Relaxed structures: YCuO2

In YCuO2, every Cu atom was replaced by Li or Cs. Each began in the structure of YCuO2, and the atoms and the lattice relaxed within its symmetry.

YCuO2 (P63/mmc), relaxed in PBEsol+U (SIESTA):
{"group": "P6_3/mmc", "cell": {"a": 3.513, "c": 11.402}, "sites": [["Cu", "2c", "1/3", "2/3", 0.25], ["O", "4f", "1/3", "2/3", 0.0896], ["Y", "2a", 0, 0, 0]]}

YLiO2 (P63/mmc), unstable to distortion according to a learned potential, relaxed in HSE06 (VASP):
{"group": "P6_3/mmc", "cell": {"a": 3.464, "c": 11.481}, "sites": [["Li", "2c", "1/3", "2/3", 0.25], ["O", "4f", "1/3", "2/3", 0.0959], ["Y", "2a", 0, 0, 0]]}

YLiO2 (P63/mmc), unstable to distortion according to a learned potential, relaxed in PBEsol+U (SIESTA):
{"group": "P6_3/mmc", "cell": {"a": 3.463, "c": 11.553}, "sites": [["Li", "2c", "1/3", "2/3", 0.25], ["O", "4f", "1/3", "2/3", 0.0949], ["Y", "2a", 0, 0, 0]]}

YCsO2 (P63/mmc), unstable to distortion according to a learned potential, relaxed in HSE06 (VASP):
{"group": "P6_3/mmc", "cell": {"a": 3.547, "c": 15.083}, "sites": [["Cs", "2c", "1/3", "2/3", 0.25], ["O", "4f", "1/3", "2/3", 0.0725], ["Y", "2a", 0, 0, 0]]}

YCsO2 (P63/mmc), unstable to distortion according to a learned potential, relaxed in PBEsol (VASP):
{"group": "P6_3/mmc", "cell": {"a": 3.523, "c": 14.996}, "sites": [["Cs", "2c", "1/3", "2/3", 0.25], ["O", "4f", "1/3", "2/3", 0.0726], ["Y", "2a", 0, 0, 0]]}
